Computed properties of Ta2RhNi8 (C2/m)

Ta2RhNi8 was modelled from V2RhNi8 (C2/m) by replacing V by Ta.

The DFT code relaxed the cell in r2SCAN, with the DFT code's soft PAW datasets, plane waves to 500 eV, Gaussian smearing of 0.1 eV. That geometry also served for the hybrid HSE06. A copy was also relaxed with PBEsol and the machine-learned potential MACE-MPA-0.

Computing times, on virtual CPUs of a shared AMD EPYC server
Method | k-points | One run
r2SCAN | 9×6×9 | 1.7 min on 2 CPUs
PBEsol | 9×6×9 | 2.2 min on 1 CPU
r2SCAN (second run) | 9×6×9 | 84 s on 2 CPUs
HSE06 | 9×6×9 | 3.3 min on 16 CPUs
MACE-MPA-0 | n/a | under 1 s on 1 CPU
One run is the wall time to compute the 11-atom cell from scratch, at fixed geometry with those k-points, plus any analysis of its bands, orbitals and charges, which differs between methods.

The properties listed below are for a state with no moment on Ni. HSE06 tends to make a metal's bands too wide and its moments too large, so a GGA is often nearer to measurement. The density of states is a broadened average over interpolated bands, and can be 20% or more from the value at the Fermi level itself.

data_Ta2RhNi8
_symmetry_space_group_name_H-M 'C2/m'
_symmetry_Int_Tables_number 12
_cell_length_a 13.169
_cell_length_b 3.626
_cell_length_c 5.673
_cell_angle_alpha 90
_cell_angle_beta 104.21
_cell_angle_gamma 90
loop_
_atom_site_label
_atom_site_fract_x
_atom_site_fract_y
_atom_site_fract_z
Ta1 0.6388 0 0.1874
Ni1 0.0882 0 0.4622
Ni2 0.8191 0 0.1042
Ni3 0.2719 0 0.3619
Ni4 0.4508 0 0.2798
Rh1 0 0 0

Property | r2SCAN | HSE06 | PBEsol | MACE-MPA-0
Formation energy (eV/atom) | −0.225 | n/a | −0.272 | −0.272
Volume per atom (Å³) | 11.93 | n/a | 11.83 | 12.37
Bulk modulus (GPa) | n/a | n/a | n/a | 218
Density of states within 0.4 eV of E_F (states/eV per atom) | 0.99 | 0.60 | 1.03 | n/a
Highest phonon at Γ (cm⁻¹) | n/a | n/a | 270 | 234

It has no band gap in r2SCAN, and the states at the Fermi level are mainly Ni d. It has none in HSE06 either.

At 0 K, PBEsol finds no imaginary vibration at the zone centre.